Relaxed structures: W2CuAl5

In W2CuAl5, one Al atom in 20 (next to 6 Al, 2 Cu and 4 W) was replaced by Ge or In. All runs used one cell of 32 atoms, in which the atoms and the lattice relaxed.

W2CuAl5 (P4/mmm), relaxed in PBEsol (VASP):
{"group": "P4/mmm", "cell": {"a": 3.754, "c": 8.187}, "sites": [["Al", "1c", 0.5, 0.5, 0], ["Al", "4i", 0, 0.5, 0.2611], ["Cu", "1b", 0, 0, 0.5], ["W", "1a", 0, 0, 0], ["W", "1d", 0.5, 0.5, 0.5]]}

W2CuAl5 (P4/mmm), relaxed in r2SCAN+rVV10 (VASP):
{"group": "P4/mmm", "cell": {"a": 3.75, "c": 8.16}, "sites": [["Al", "1c", 0.5, 0.5, 0], ["Al", "4i", 0, 0.5, 0.2609], ["Cu", "1b", 0, 0, 0.5], ["W", "1a", 0, 0, 0], ["W", "1d", 0.5, 0.5, 0.5]]}

Ge substituting for Al (next to 6 Al, 2 Cu and 4 W) in W2CuAl5 (P4/mmm), 1 in 20, relaxed in PBEsol (VASP):
32
Lattice="0 7.5342 0 -7.4994 0 0 3.7497 3.7671 8.1661" pbc="T T T"
W 0 0.04 0.003
W 0 3.727 0.003
W -3.75 3.768 0.004
W -3.75 7.534 0.004
Al -3.75 1.884 2.137
Ge 0 1.884 2.105
Al -5.618 3.77 2.126
Al -1.881 3.77 2.126
Al -3.75 5.651 2.121
Al 0 5.651 2.128
Al -5.618 7.531 2.126
Al -1.881 7.531 2.126
W -1.818 1.884 4.058
W 1.818 1.884 4.058
Cu -3.75 3.736 4.109
W -5.614 5.651 4.069
W -1.886 5.651 4.069
Cu -3.75 7.565 4.109
Cu 0 3.82 4.197
Cu 0 7.482 4.197
Al -1.883 3.761 6.029
Al 1.883 3.761 6.029
Al -3.75 5.651 6.021
Al 0 5.651 6.036
Al -1.883 7.541 6.029
Al 1.883 7.541 6.029
Al -3.75 9.418 6.017
Al 0 9.418 6.064
Al -1.848 5.651 8.106
Al 1.848 5.651 8.106
Al -1.899 9.418 8.158
Al 1.899 9.418 8.158

In substituting for Al (next to 6 Al, 2 Cu and 4 W) in W2CuAl5 (P4/mmm), 1 in 20, relaxed in PBEsol (VASP):
32
Lattice="0 7.5331 0 -7.5379 0 0 3.769 3.7666 8.2374" pbc="T T T"
W -3.769 3.771 0.005
W -3.769 7.529 0.005
Al -3.769 1.883 2.147
In 0 1.883 2.12
Al 0 5.65 2.148
Al -5.615 3.793 2.157
Al -1.923 3.793 2.157
Al -3.769 5.65 2.155
Al -5.615 7.507 2.157
Al -1.923 7.507 2.157
Cu -3.769 3.781 4.147
W -1.884 5.65 4.118
W 1.884 5.65 4.118
Cu -3.769 7.519 4.147
W -5.612 9.416 4.143
W -1.925 9.416 4.143
Cu 0 3.774 4.199
Cu 0 7.526 4.199
Al -1.893 3.758 6.084
Al 1.893 3.758 6.084
Al -3.769 5.65 6.081
Al 0 5.65 6.08
Al -1.893 7.542 6.084
Al 1.893 7.542 6.084
Al -3.769 9.416 6.1
Al 0 9.416 6.078
Al -1.874 5.65 8.167
Al 1.874 5.65 8.167
W -3.769 7.568 8.201
Al -1.877 9.416 8.222
Al 1.877 9.416 8.222
W -3.769 11.265 8.201

In substituting for Al (next to 6 Al, 2 Cu and 4 W) in W2CuAl5 (P4/mmm), 1 in 20, relaxed in r2SCAN+rVV10 (VASP):
32
Lattice="0 7.5264 0 -7.535 0 0 3.7675 3.7632 8.2122" pbc="T T T"
W -3.767 3.766 0.005
W -3.767 7.523 0.005
Al -3.767 1.882 2.14
In 0 1.882 2.117
Al -5.611 3.79 2.148
Al -1.924 3.79 2.148
Al -3.767 5.645 2.146
Al 0 5.645 2.14
Al -5.611 7.499 2.148
Al -1.924 7.499 2.148
Cu -3.767 3.777 4.132
W -1.883 5.645 4.106
W 1.883 5.645 4.106
Cu -3.767 7.513 4.132
W -5.61 9.408 4.133
W -1.925 9.408 4.133
Cu 0 3.773 4.19
Cu 0 7.517 4.19
Al -1.892 3.754 6.068
Al 1.892 3.754 6.068
Al -3.767 5.645 6.063
Al 0 5.645 6.063
Al -1.892 7.535 6.068
Al 1.892 7.535 6.068
Al -3.767 9.408 6.084
Al 0 9.408 6.063
Al -1.872 5.645 8.134
Al 1.872 5.645 8.134
W -3.767 7.559 8.177
Al -1.878 9.408 8.194
Al 1.878 9.408 8.194
W -3.767 11.257 8.177
